Relaxed structures: AgCuIn4

In AgCuIn4, every Ag atom was replaced by Ni, Pd or Au. Each began in the structure of AgCuIn4, and the atoms and the lattice relaxed within its symmetry.

NiCuIn4 (I422), relaxed in PBE (GPAW):
{"group": "I422", "cell": {"a": 6.599, "c": 5.376}, "sites": [["Cu", "2b", 0, 0, 0.5], ["In", "8j", 0.1655, 0.3345, 0.75], ["Ni", "2a", 0, 0, 0]]}

PdCuIn4 (I422), relaxed in PBE (GPAW):
{"group": "I422", "cell": {"a": 6.726, "c": 5.459}, "sites": [["Cu", "2b", 0, 0, 0.5], ["In", "8j", 0.1612, 0.3388, 0.75], ["Pd", "2a", 0, 0, 0]]}

AuCuIn4 (I422), relaxed in PBE (GPAW) (doubtful):
{"group": "I422", "cell": {"a": 6.867, "c": 5.529}, "sites": [["Au", "2a", 0, 0, 0], ["Cu", "2b", 0, 0, 0.5], ["In", "8j", 0.1566, 0.3434, 0.75]]}

NiCuIn4 (I422), held on the lattice of AgCuIn4, relaxed in PBE (GPAW):
{"group": "I422", "cell": {"a": 6.856, "c": 5.563}, "sites": [["Cu", "2b", 0, 0, 0.5], ["In", "8j", 0.1703, 0.3297, 0.75], ["Ni", "2a", 0, 0, 0]]}
